Relaxed structures: AgInO2

In AgInO2, one In atom in 7 was replaced by As, Pd or Hf. All runs used one cell of 28 atoms, in which the atoms and the lattice relaxed.

As substituting for In in AgInO2 (R-3m), 1 in 7, relaxed in r2SCAN:
{"group": "R-3", "cell": {"a": 8.663, "c": 18.993}, "sites": [["Ag", "3b", 0, 0, 0.5], ["Ag", "18f", 0.048, 0.2388, 0.1664], ["As", "3a", 0, 0, 0], ["In", "18f", 0.0482, 0.2386, 0.6668], ["O", "6c", 0, 0, 0.3901], ["O", "18f", 0.0461, 0.2309, 0.0563], ["O", "18f", 0.0479, 0.2387, 0.2766]]}

As substituting for In in AgInO2 (R-3m), 1 in 7, relaxed in PBEsol:
{"group": "R-3", "cell": {"a": 8.653, "c": 18.861}, "sites": [["Ag", "3a", 0, 0, 0], ["Ag", "18f", 0.0481, 0.8095, 0.6663], ["As", "3b", 0, 0, 0.5], ["In", "18f", 0.0483, 0.8097, 0.1668], ["O", "6c", 0, 0, 0.1095], ["O", "18f", 0.0457, 0.8168, 0.5566], ["O", "18f", 0.0481, 0.8091, 0.7761]]}

As substituting for In in AgInO2 (R-3m), 1 in 7, relaxed in r2SCAN+D3(BJ)-ATM:
{"group": "R-3", "cell": {"a": 8.633, "c": 18.973}, "sites": [["Ag", "3a", 0, 0, 0], ["Ag", "18f", 0.048, 0.809, 0.6664], ["As", "3b", 0, 0, 0.5], ["In", "18f", 0.0482, 0.8096, 0.1668], ["O", "6c", 0, 0, 0.1098], ["O", "18f", 0.0461, 0.8152, 0.5564], ["O", "18f", 0.0479, 0.8091, 0.7765]]}

Pd substituting for In in AgInO2 (R-3m), 1 in 7, spin-polarized, relaxed in r2SCAN:
{"group": "R-3", "cell": {"a": 8.635, "c": 18.942}, "sites": [["Ag", "3a", 0, 0, 0], ["Ag", "18f", 0.0477, 0.8134, 0.666], ["In", "18f", 0.0493, 0.8095, 0.1667], ["O", "6c", 0, 0, 0.1098], ["O", "18f", 0.046, 0.8153, 0.5561], ["O", "18f", 0.0492, 0.8103, 0.7762], ["Pd", "3b", 0, 0, 0.5]]}

Pd substituting for In in AgInO2 (R-3m), 1 in 7, spin-polarized, relaxed in PBEsol:
{"group": "R-3", "cell": {"a": 8.62, "c": 18.853}, "sites": [["Ag", "3a", 0, 0, 0], ["Ag", "18f", 0.0456, 0.8169, 0.6658], ["In", "18f", 0.0495, 0.8097, 0.1666], ["O", "6c", 0, 0, 0.1091], ["O", "18f", 0.0444, 0.8199, 0.5559], ["O", "18f", 0.0494, 0.8104, 0.7758], ["Pd", "3b", 0, 0, 0.5]]}

Pd substituting for In in AgInO2 (R-3m), 1 in 7, spin-polarized, relaxed in r2SCAN+D3(BJ)-ATM:
{"group": "R-3", "cell": {"a": 8.606, "c": 18.927}, "sites": [["Ag", "3a", 0, 0, 0], ["Ag", "18f", 0.0471, 0.8131, 0.6661], ["In", "18f", 0.0494, 0.8095, 0.1667], ["O", "6c", 0, 0, 0.1097], ["O", "18f", 0.0459, 0.8153, 0.5563], ["O", "18f", 0.0491, 0.8103, 0.7762], ["Pd", "3b", 0, 0, 0.5]]}

Hf substituting for In in AgInO2 (R-3m), 1 in 7, relaxed in r2SCAN (doubtful):
{"group": "R-3", "cell": {"a": 8.7, "c": 19.125}, "sites": [["Ag", "3a", 0, 0, 0], ["Ag", "18f", 0.0447, 0.8116, 0.6669], ["Hf", "3b", 0, 0, 0.5], ["In", "18f", 0.0465, 0.81, 0.1664], ["O", "6c", 0, 0, 0.1095], ["O", "18f", 0.045, 0.8178, 0.5559], ["O", "18f", 0.0458, 0.8074, 0.7774]]}

Hf substituting for In in AgInO2 (R-3m), 1 in 7, relaxed in PBEsol:
{"group": "R-3", "cell": {"a": 8.698, "c": 18.959}, "sites": [["Ag", "3a", 0, 0, 0], ["Ag", "18f", 0.0439, 0.8125, 0.6668], ["Hf", "3b", 0, 0, 0.5], ["In", "18f", 0.0466, 0.81, 0.1664], ["O", "6c", 0, 0, 0.1089], ["O", "18f", 0.0448, 0.8181, 0.5565], ["O", "18f", 0.0458, 0.8073, 0.7768]]}

Hf substituting for In in AgInO2 (R-3m), 1 in 7, relaxed in r2SCAN+D3(BJ)-ATM:
{"group": "R-3", "cell": {"a": 8.671, "c": 19.103}, "sites": [["Ag", "3b", 0, 0, 0.5], ["Ag", "18f", 0.0449, 0.2335, 0.1669], ["Hf", "3a", 0, 0, 0], ["In", "18f", 0.0465, 0.2365, 0.6665], ["O", "6c", 0, 0, 0.3906], ["O", "18f", 0.0451, 0.2274, 0.056], ["O", "18f", 0.0459, 0.2385, 0.2772]]}
